Relaxed structures: Pb5Sn2Se2Te5

In Pb5Sn2Se2Te5, one Pb atom in 15 (site 2 of 5) was replaced by Li or Bi. All runs used one cell of 42 atoms, in which the atoms and the lattice relaxed.

Li substituting for Pb (site 2 of 5) in Pb5Sn2Se2Te5 (Cm), 1 in 15, relaxed in r2SCAN:
42
Lattice="-6.7019 3.8693 -0.021 0.0259 7.7835 -0.0105 2.1737 -1.255 -25.7613" pbc="T T T"
Pb -4.51 5.2 -23.954
Pb -2.285 1.319 -23.914
Pb -0.031 5.22 -23.944
Te -0.039 0.023 -21.99
Te -2.269 3.918 -22.003
Te -4.501 7.789 -22.013
Pb -4.498 2.597 -20.028
Pb -0.063 2.603 -20.02
Pb -2.26 6.536 -20.03
Se -4.493 5.202 -18.351
Se -2.277 1.315 -18.329
Se -0.024 5.204 -18.341
Pb -0.003 0.002 -16.575
Pb -2.27 3.958 -16.589
Pb -4.537 7.771 -16.6
Te -4.444 2.566 -14.658
Te -0.089 2.58 -14.654
Te -2.253 6.571 -14.664
Li -2.276 1.314 -12.981
Pb -4.508 5.191 -12.845
Pb -0.022 5.223 -12.835
Te -0.082 0.047 -10.889
Te -2.252 3.828 -10.902
Te -4.415 7.82 -10.912
Sn -4.547 2.625 -9.168
Sn 0.028 2.652 -9.137
Sn -2.257 6.433 -9.148
Se -4.466 5.201 -7.453
Se -2.235 1.29 -7.435
Se -0.01 5.181 -7.443
Pb -0.04 0.023 -5.795
Pb -2.247 3.857 -5.805
Pb -4.438 7.801 -5.816
Te -4.472 2.582 -3.782
Te 0.01 2.597 -3.779
Te -2.218 6.477 -3.79
Sn -2.237 1.291 -1.987
Sn -4.464 5.176 -1.985
Sn 0.013 5.192 -1.975
Te -6.689 3.862 -0.146
Te -2.22 3.887 -0.133
Te -4.451 7.763 -0.144

Li substituting for Pb (site 2 of 5) in Pb5Sn2Se2Te5 (Cm), 1 in 15, relaxed in PBEsol:
42
Lattice="-6.6068 3.8144 -0.0262 0.0329 7.6858 -0.0131 2.1271 -1.2281 -25.3957" pbc="T T T"
Pb -2.268 1.309 -23.565
Pb -4.459 5.138 -23.615
Pb -0.04 5.164 -23.602
Te -0.051 0.03 -21.68
Te -2.249 3.882 -21.695
Te -4.454 7.693 -21.708
Pb -4.444 2.566 -19.731
Pb -0.074 2.575 -19.72
Pb -2.234 6.463 -19.733
Se -2.26 1.305 -18.053
Se -4.44 5.142 -18.102
Se -0.033 5.146 -18.089
Pb -4.482 7.668 -16.353
Pb 0.003 -0.002 -16.327
Pb -2.242 3.918 -16.34
Te -2.226 6.516 -14.454
Te -4.37 2.523 -14.443
Te -0.116 2.541 -14.441
Li -2.242 1.295 -12.694
Pb -4.442 5.127 -12.652
Pb -0.021 5.154 -12.639
Te -0.107 0.062 -10.763
Te -2.224 3.762 -10.78
Te -4.337 7.731 -10.793
Sn -4.483 2.588 -9.022
Sn 0.031 2.613 -9.001
Sn -2.215 6.353 -9.014
Se -2.208 1.275 -7.386
Se -4.415 5.135 -7.385
Se -0.015 5.127 -7.372
Pb -0.036 0.021 -5.715
Pb -2.218 3.809 -5.728
Pb -4.374 7.702 -5.741
Te -4.414 2.548 -3.758
Te 0.009 2.573 -3.753
Te -2.19 6.391 -3.766
Sn -2.205 1.273 -1.966
Sn -4.401 5.109 -1.963
Sn 0.015 5.128 -1.95
Te -4.385 7.667 -0.161
Te 0.007 -0.004 -0.136
Te -2.192 3.835 -0.148

Bi substituting for Pb (site 2 of 5) in Pb5Sn2Se2Te5 (Cm), 1 in 15, relaxed in r2SCAN:
42
Lattice="-6.7548 3.8999 0.0237 -0.0043 7.7923 0.0118 2.3198 -1.3393 -25.9592" pbc="T T T"
Pb -2.192 1.266 -24.105
Pb -4.442 5.167 -24.101
Pb 0.055 5.156 -24.113
Te 0.064 -0.037 -22.166
Te -2.19 3.855 -22.165
Te -4.438 7.762 -22.153
Pb -4.459 2.574 -20.215
Pb 0.046 2.564 -20.219
Pb -2.202 6.47 -20.207
Se -2.182 1.26 -18.481
Se -4.45 5.17 -18.466
Se 0.048 5.162 -18.478
Pb 0.038 -0.022 -16.814
Pb -2.207 3.883 -16.784
Pb -4.471 7.762 -16.772
Te -4.41 2.546 -14.765
Te 0.005 2.55 -14.798
Te -2.21 6.513 -14.786
Pb -4.479 5.174 -12.873
Pb 0.03 5.185 -12.885
Bi -2.212 1.277 -12.847
Te -0.024 0.014 -10.978
Te -2.218 3.848 -10.944
Te -4.446 7.79 -10.932
Sn 0.023 2.611 -9.078
Sn -2.253 6.467 -9.066
Sn -4.46 2.575 -9.034
Se -2.268 1.309 -7.502
Se -4.47 5.182 -7.493
Se 0.028 5.172 -7.505
Pb 0.021 -0.012 -5.736
Pb -2.246 3.89 -5.736
Pb -4.496 7.792 -5.725
Te -4.495 2.595 -3.812
Te 0.003 2.581 -3.807
Te -2.238 6.499 -3.796
Sn -2.241 1.294 -1.953
Sn -4.505 5.204 -1.934
Sn -0.009 5.192 -1.946
Te 0.004 -0.002 -0.142
Te -2.248 3.899 -0.128
Te -4.505 7.79 -0.116

Bi substituting for Pb (site 2 of 5) in Pb5Sn2Se2Te5 (Cm), 1 in 15, relaxed in PBEsol:
42
Lattice="-6.6433 3.8355 0.0343 -0.0137 7.6473 0.0171 2.3123 -1.335 -25.8405" pbc="T T T"
Pb -2.124 1.226 -23.995
Pb 0.082 5.045 -24
Pb -4.342 5.054 -23.983
Te 0.087 -0.05 -22.067
Te -2.132 3.777 -22.055
Te -4.351 7.605 -22.038
Pb -4.355 2.514 -20.117
Pb 0.073 2.503 -20.13
Pb -2.145 6.332 -20.113
Se -2.139 1.235 -18.39
Se -4.362 5.067 -18.373
Se 0.06 5.056 -18.391
Pb 0.067 -0.039 -16.74
Pb -2.152 3.794 -16.714
Pb -4.375 7.614 -16.697
Te -4.334 2.502 -14.696
Te 0.011 2.495 -14.724
Te -2.169 6.39 -14.707
Bi -2.164 1.249 -12.795
Pb -4.386 5.077 -12.804
Pb 0.039 5.071 -12.822
Te 0.002 -0.001 -10.905
Te -2.178 3.772 -10.875
Te -4.369 7.647 -10.858
Sn -4.388 2.533 -8.995
Sn 0.028 2.537 -9.022
Sn -2.197 6.354 -9.005
Se -2.198 1.269 -7.453
Se 0.019 5.08 -7.458
Se -4.404 5.091 -7.44
Pb 0.028 -0.016 -5.713
Pb -2.199 3.82 -5.702
Pb -4.422 7.642 -5.685
Te -4.415 2.549 -3.774
Te 0.005 2.538 -3.785
Te -2.209 6.374 -3.767
Sn -2.205 1.273 -1.936
Sn -4.427 5.104 -1.919
Sn -0.004 5.093 -1.936
Te 0.002 -0.001 -0.141
Te -2.218 3.826 -0.122
Te -4.436 7.655 -0.105

Bi substituting for Pb (site 2 of 5) in Pb5Sn2Se2Te5 (Cm), 1 in 15, relaxed in HSE06:
42
Lattice="-6.7515 3.898 0.0074 -0.0074 7.7831 0.0037 2.2721 -1.3118 -25.8243" pbc="T T T"
Pb -2.23 1.288 -23.995
Pb -4.483 5.182 -23.987
Pb 0.015 5.176 -23.991
Te 0.017 -0.01 -22.069
Te -2.235 3.883 -22.063
Te -4.488 7.777 -22.059
Pb -4.489 2.592 -20.121
Pb 0.019 2.587 -20.124
Pb -2.238 6.473 -20.121
Se -2.238 1.292 -18.378
Se -4.487 5.186 -18.404
Se 0.01 5.178 -18.408
Pb 0.014 -0.008 -16.719
Pb -2.238 3.884 -16.715
Pb -4.49 7.779 -16.712
Te -4.441 2.564 -14.721
Te -0.044 2.557 -14.724
Te -2.244 6.543 -14.721
Bi -2.234 1.29 -12.788
Pb -4.494 5.184 -12.825
Pb 0.008 5.185 -12.829
Te -0.042 0.024 -10.932
Te -2.246 3.833 -10.923
Te -4.45 7.812 -10.919
Sn -4.475 2.584 -9.011
Sn 0.001 2.593 -9.013
Sn -2.253 6.486 -9.01
Se -2.249 1.299 -7.498
Se -4.496 5.196 -7.463
Se -0.004 5.181 -7.467
Pb 0.017 -0.01 -5.702
Pb -2.245 3.9 -5.702
Pb -4.507 7.777 -5.698
Te -4.498 2.597 -3.783
Te -0.003 2.591 -3.791
Te -2.253 6.49 -3.787
Sn -2.247 1.297 -1.934
Sn -4.5 5.19 -1.932
Sn -0.001 5.188 -1.936
Te 0.001 0 -0.134
Te -2.254 3.894 -0.131
Te -4.507 7.788 -0.127
